Relaxed structures: MgCdZn4Se2Te4

Shear strain was applied to MgCdZn4Se2Te4 between [100] and [010]. The strain is the decrease of the right angle between them, in hundredths of a radian. Indices refer to the conventional cell of the ordered crystal (C222). On the tetragonal axes of the simpler crystal in which Mg and Cd aren't told apart, [010] is of the type <001> and [100] is of the type <110>. Only the atoms relaxed in the strained cells.

MgCdZn4Se2Te4 (C222), relaxed in r2SCAN (our DFT code):
{"group": "C222", "cell": {"a": 6.075, "b": 18.424, "c": 6.074}, "sites": [["Cd", "2c", 0, 0.5, 0.5], ["Mg", "2a", 0, 0, 0], ["Se", "4k", 0.25, 0.25, 0.2505], ["Te", "8l", 0.2467, 0.0959, 0.7535], ["Zn", "4g", 0, 0.3212, 0], ["Zn", "4h", 0, 0.1786, 0.5]]}

MgCdZn4Se2Te4 (C222), relaxed in LDA (CP2K):
{"group": "C222", "cell": {"a": 5.988, "b": 18.197, "c": 5.988}, "sites": [["Cd", "2c", 0, 0.5, 0.5], ["Mg", "2a", 0, 0, 0], ["Se", "4k", 0.25, 0.25, 0.2502], ["Te", "8l", 0.2478, 0.0965, 0.7522], ["Zn", "4g", 0, 0.3209, 0], ["Zn", "4h", 0, 0.179, 0.5]]}

MgCdZn4Se2Te4 (C222), +1.2% shear strain between [100] and [010], relaxed in r2SCAN (our DFT code):
{"group": "P2", "cell": {"a": 6.075, "b": 6.075, "c": 9.666, "beta": 107.63}, "sites": [["Cd", "1c", 0.5, 0.5028, 0], ["Mg", "1a", 0, 0.003, 0], ["Se", "1b", 0, 0.2501, 0.5], ["Se", "1d", 0.5, 0.7489, 0.5], ["Te", "2e", 0.1494, 0.7521, 0.8084], ["Te", "2e", 0.3442, 0.245, 0.1918], ["Zn", "2e", 0.1798, 0.5003, 0.3572], ["Zn", "2e", 0.3199, 0.0002, 0.6424]]}

MgCdZn4Se2Te4 (C222), +1.2% shear strain between [100] and [010], relaxed in PBEsol (our DFT code):
{"group": "P2", "cell": {"a": 6.026, "b": 6.026, "c": 9.61, "beta": 107.58}, "sites": [["Cd", "1c", 0.5, 0.5026, 0], ["Mg", "1a", 0, 0.0033, 0], ["Se", "1b", 0, 0.2498, 0.5], ["Se", "1d", 0.5, 0.7494, 0.5], ["Te", "2e", 0.1501, 0.751, 0.8082], ["Te", "2e", 0.3454, 0.2459, 0.1923], ["Zn", "2e", 0.18, 0.5004, 0.3574], ["Zn", "2e", 0.3196, 0.0002, 0.6424]]}

MgCdZn4Se2Te4 (C222), +1.2% shear strain between [100] and [010], relaxed in LDA (CP2K):
{"group": "P2", "cell": {"a": 5.989, "b": 5.988, "c": 9.544, "beta": 107.6}, "sites": [["Cd", "1c", 0.5, 0.504, 0], ["Mg", "1a", 0, 0.0038, 0], ["Se", "1b", 0, 0.2493, 0.5], ["Se", "1d", 0.5, 0.7493, 0.5], ["Te", "2e", 0.1488, 0.7507, 0.8071], ["Te", "2e", 0.3467, 0.2467, 0.1929], ["Zn", "2e", 0.1807, 0.4996, 0.3582], ["Zn", "2e", 0.3195, 0.9998, 0.6421]]}

MgCdZn4Se2Te4 (C222), +2.4% shear strain between [100] and [010], relaxed in r2SCAN (our DFT code):
{"group": "P2", "cell": {"a": 6.075, "b": 6.075, "c": 9.631, "beta": 107.0}, "sites": [["Cd", "1c", 0.5, 0.506, 0], ["Mg", "1a", 0, 0.0062, 0], ["Se", "1b", 0, 0.2495, 0.5], ["Se", "1d", 0.5, 0.7484, 0.5], ["Te", "2e", 0.1475, 0.7508, 0.8086], ["Te", "2e", 0.3461, 0.2437, 0.1919], ["Zn", "2e", 0.1811, 0.5003, 0.3572], ["Zn", "2e", 0.3185, 0.0002, 0.6424]]}

MgCdZn4Se2Te4 (C222), +2.4% shear strain between [100] and [010], relaxed in PBEsol (our DFT code):
{"group": "P2", "cell": {"a": 6.027, "b": 6.026, "c": 9.576, "beta": 106.96}, "sites": [["Cd", "1c", 0.5, 0.5056, 0], ["Mg", "1a", 0, 0.0065, 0], ["Se", "1b", 0, 0.2493, 0.5], ["Se", "1d", 0.5, 0.749, 0.5], ["Te", "2e", 0.1483, 0.7495, 0.8084], ["Te", "2e", 0.3472, 0.2444, 0.1924], ["Zn", "2e", 0.1814, 0.5006, 0.3574], ["Zn", "2e", 0.3182, 0.0004, 0.6425]]}

MgCdZn4Se2Te4 (C222), +2.4% shear strain between [100] and [010], relaxed in LDA (CP2K):
{"group": "P2", "cell": {"a": 5.989, "b": 5.988, "c": 9.51, "beta": 106.97}, "sites": [["Cd", "1c", 0.5, 0.5057, 0], ["Mg", "1a", 0, 0.0068, 0], ["Se", "1b", 0, 0.2493, 0.5], ["Se", "1d", 0.5, 0.7489, 0.5], ["Te", "2e", 0.148, 0.7492, 0.8076], ["Te", "2e", 0.3481, 0.2447, 0.1932], ["Zn", "2e", 0.1818, 0.5006, 0.358], ["Zn", "2e", 0.3178, 0.0002, 0.6419]]}

MgCdZn4Se2Te4 (C222), +3.6% shear strain between [100] and [010], relaxed in r2SCAN (our DFT code):
{"group": "P2", "cell": {"a": 6.076, "b": 6.075, "c": 9.597, "beta": 106.38}, "sites": [["Cd", "1c", 0.5, 0.5089, 0], ["Mg", "1a", 0, 0.0091, 0], ["Se", "1b", 0, 0.249, 0.5], ["Se", "1d", 0.5, 0.7479, 0.5], ["Te", "2e", 0.146, 0.7493, 0.8088], ["Te", "2e", 0.3476, 0.2422, 0.1919], ["Zn", "2e", 0.1824, 0.5005, 0.3571], ["Zn", "2e", 0.3172, 0.0005, 0.6425]]}

MgCdZn4Se2Te4 (C222), +3.6% shear strain between [100] and [010], relaxed in PBEsol (our DFT code):
{"group": "P2", "cell": {"a": 6.027, "b": 6.026, "c": 9.542, "beta": 106.34}, "sites": [["Cd", "1c", 0.5, 0.5086, 0], ["Mg", "1a", 0, 0.0102, 0], ["Se", "1b", 0, 0.2488, 0.5], ["Se", "1d", 0.5, 0.7485, 0.5], ["Te", "2e", 0.1465, 0.748, 0.8087], ["Te", "2e", 0.3493, 0.2429, 0.1925], ["Zn", "2e", 0.1829, 0.5008, 0.3573], ["Zn", "2e", 0.3165, 0.0003, 0.6425]]}

MgCdZn4Se2Te4 (C222), +3.6% shear strain between [100] and [010], relaxed in LDA (CP2K):
{"group": "P2", "cell": {"a": 5.99, "b": 5.988, "c": 9.477, "beta": 106.35}, "sites": [["Cd", "1c", 0.5, 0.5076, 0], ["Mg", "1a", 0, 0.0067, 0], ["Se", "1b", 0, 0.2496, 0.5], ["Se", "1d", 0.5, 0.7491, 0.5], ["Te", "2e", 0.1473, 0.7475, 0.8074], ["Te", "2e", 0.3486, 0.243, 0.193], ["Zn", "2e", 0.1833, 0.5015, 0.358], ["Zn", "2e", 0.3166, 0.0016, 0.6419]]}
